Relaxed structures: MgZn5S3Se3

One point defect at a time was put into MgZn5S3Se3: Zn vacancy (site 4 of 5); Se vacancy (site 3 of 3). The perfect cell has 36 atoms. Its lattice was held, and the atoms relaxed.

MgZn5S3Se3 (P3m1), relaxed in PBEsol (VASP):
{"group": "P3m1", "cell": {"a": 3.92, "c": 19.253}, "sites": [["Mg", "1a", 0, 0, 0.6627], ["S", "1b", "1/3", "2/3", 0.6195], ["S", "1c", "2/3", "1/3", 0.2911], ["S", "1c", "2/3", "1/3", 0.9624], ["Se", "1a", 0, 0, 0.4542], ["Se", "1a", 0, 0, 0.7965], ["Se", "1b", "1/3", "2/3", 0.1259], ["Zn", "1a", 0, 0, 0.3272], ["Zn", "1b", "1/3", "2/3", 0.4992], ["Zn", "1b", "1/3", "2/3", 0.9986], ["Zn", "1c", "2/3", "1/3", 0.1707], ["Zn", "1c", "2/3", "1/3", 0.842]]}

A neutral Zn vacancy (site 4 of 5) in MgZn5S3Se3 (P3m1), 36-atom cell, spin-polarized, relaxed in PBEsol (VASP):
{"group": "P31m", "cell": {"a": 6.79, "c": 19.253}, "sites": [["Mg", "3c", 0, 0.3241, 0.3421], ["S", "1a", 0, 0, 0.3863], ["S", "2b", "1/3", "2/3", 0.3816], ["S", "3c", 0, 0.6664, 0.7074], ["S", "3c", 0, 0.6668, 0.0379], ["Se", "1a", 0, 0, 0.8733], ["Se", "2b", "1/3", "2/3", 0.8737], ["Se", "3c", 0, 0.311, 0.5429], ["Se", "3c", 0, 0.3338, 0.2049], ["Zn", "1a", 0, 0, 0.0011], ["Zn", "2b", "1/3", "2/3", 0.0014], ["Zn", "2b", "1/3", "2/3", 0.5025], ["Zn", "3c", 0, 0.334, 0.6685], ["Zn", "3c", 0, 0.6661, 0.8273], ["Zn", "3c", 0, 0.6672, 0.159]]}

A neutral Se vacancy (site 3 of 3) in MgZn5S3Se3 (P3m1), 36-atom cell, relaxed in PBEsol (VASP):
35
Lattice="5.8804 3.3951 0 0 -6.7901 0 0 0 -19.2534" pbc="T T T"
Zn 3.779 -4.468 -19.208
Zn 1.835 -1.046 -19.208
Zn 5.66 -1.009 -18.849
Se 4.005 -4.424 -16.787
Se 1.91 -1.263 -16.787
Zn 4.313 -1.842 -16.243
Zn 5.708 0.574 -16.243
Zn 2.288 0.938 -15.898
S 0.037 -2.364 -13.839
S 4.021 -2.252 -13.839
S 2.014 1.096 -13.65
Zn 2.035 -3.372 -13.084
Zn 0.013 -0.084 -13.084
Zn 4.025 -0.065 -12.96
Se 1.994 -3.404 -10.596
Se 0.021 -0.032 -10.596
Se 3.945 -0.019 -10.52
Zn 0.041 -4.555 -9.684
Zn 1.967 -1.159 -9.665
Zn 3.943 2.263 -9.665
S 3.91 -4.519 -7.329
S 1.944 -1.134 -7.329
S 5.874 -1.133 -7.338
Mg 1.945 -3.394 -6.451
Mg 5.868 -3.39 -6.451
Mg 3.905 0.004 -6.464
Se 5.793 -3.364 -3.839
Se 1.886 -3.342 -3.839
Se 3.794 0.068 -3.843
Zn 1.824 -5.584 -2.893
Zn 3.856 -2.19 -2.946
Zn 5.781 1.144 -2.946
S 3.82 -2.178 -0.611
S 5.752 1.169 -0.611
S 1.756 -5.545 -0.542
